Relaxed structures: B4N3P

In B4N3P, every B atom was replaced by Al or Ga. Each began in the structure of B4N3P, and the atoms and the lattice relaxed within its symmetry.

B4N3P (P-6m2), unstable to distortion according to a learned potential, relaxed in r2SCAN+D3(BJ) (VASP):
{"group": "P-6m2", "cell": {"a": 2.714, "c": 13.419}, "sites": [["B", "1a", 0, 0, 0], ["B", "1b", 0, 0, 0.5], ["B", "2g", 0, 0, 0.2491], ["N", "1e", "2/3", "1/3", 0], ["N", "2h", "1/3", "2/3", 0.2489], ["P", "1f", "2/3", "1/3", 0.5]]}

Al4N3P (P-6m2), unstable to distortion according to a learned potential, relaxed in r2SCAN+D3(BJ) (VASP):
{"group": "P-6m2", "cell": {"a": 3.361, "c": 14.702}, "sites": [["Al", "1a", 0, 0, 0], ["Al", "1b", 0, 0, 0.5], ["Al", "2g", 0, 0, 0.2484], ["N", "1e", "2/3", "1/3", 0], ["N", "2h", "1/3", "2/3", 0.2484], ["P", "1f", "2/3", "1/3", 0.5]]}

Ga4N3P (P-6m2), unstable to distortion according to a learned potential, relaxed in r2SCAN+D3(BJ) (VASP):
{"group": "P-6m2", "cell": {"a": 3.402, "c": 14.089}, "sites": [["Ga", "1a", 0, 0, 0], ["Ga", "1b", 0, 0, 0.5], ["Ga", "2g", 0, 0, 0.2455], ["N", "1e", "2/3", "1/3", 0], ["N", "2h", "1/3", "2/3", 0.2456], ["P", "1f", "2/3", "1/3", 0.5]]}
